Cubic Nb6InPb from first principles

Nb6InPb was modelled from Nb6InSn (Pm-3; itself made from Nb3Sn by substitution) by replacing Sn by Pb.

Method
The geometry is from PBEsol (VASP, 450 eV cutoff) under symmetry constraints. Values from the machine-learned potential MACE-MPA-0 follow a separate relaxation.

Computing times, on virtual CPUs of a shared server
Method | k-points | One run
PBEsol (VASP) | 8×8×8 | 3.1 min on 1 CPU
MACE-MPA-0 | n/a | under 1 s on 1 CPU
One run is the wall time to compute the 8-atom cell from scratch, at fixed geometry with those k-points, plus any analysis of its bands, orbitals and charges, which differs between methods.

The density of states is a broadened average over interpolated bands, and can be 20% or more from the value at the Fermi level itself.

Properties
Method | Formation energy (eV/atom) | Volume per atom (Å³) | Bulk modulus (GPa) | Density of states at E_F (states/eV per atom)
PBEsol | 0.026 | 18.41 | n/a | 1.48
MACE-MPA-0 | 0.038 | 19.23 | 124 | n/a

It has no band gap in PBEsol, and the states at the Fermi level are mainly Nb d.

Stability
At 0 K, MACE-MPA-0 finds no imaginary vibration in a supercell of 64 atoms. In PBEsol it is unstable against its elements.

Structure
The crystal is cubic (Pm-3). Its primitive cell in POSCAR format:
Nb6InPb
1.0
-5.2805 0 0
0 0 5.2805
0 5.2805 0
Nb In Pb
6 1 1
Direct
0.7485 0.5 0
0.2515 0.5 0
0 0.2515 0.5
0 0.7485 0.5
0.5 0 0.7485
0.5 0 0.2515
0.5 0.5 0.5
0 0 0